Relaxed structures: GeO2

Films of GeO2 with (0001) faces were cut to different thicknesses. Each has the bulk's composition, and bare surfaces. The in-plane lattice was held at the bulk's, and all atoms relaxed.

The (0001) surface of GeO2 (P3221), 5.7 Å film, relaxed in PBEsol (VASP):
9
Lattice="4.9875 0 0 -2.4937 4.3193 0 0 0 17.7949" pbc="T T F"
O 0.737 4.005 6.484
Ge 1.414 2.821 7.38
O 3.115 2.515 7.548
O 0.644 1.525 8.357
Ge -1.025 1.776 8.897
O 3.345 0.205 9.438
O -1.241 2.879 10.247
Ge 1.837 0.186 10.415
O 1.15 1.364 11.31
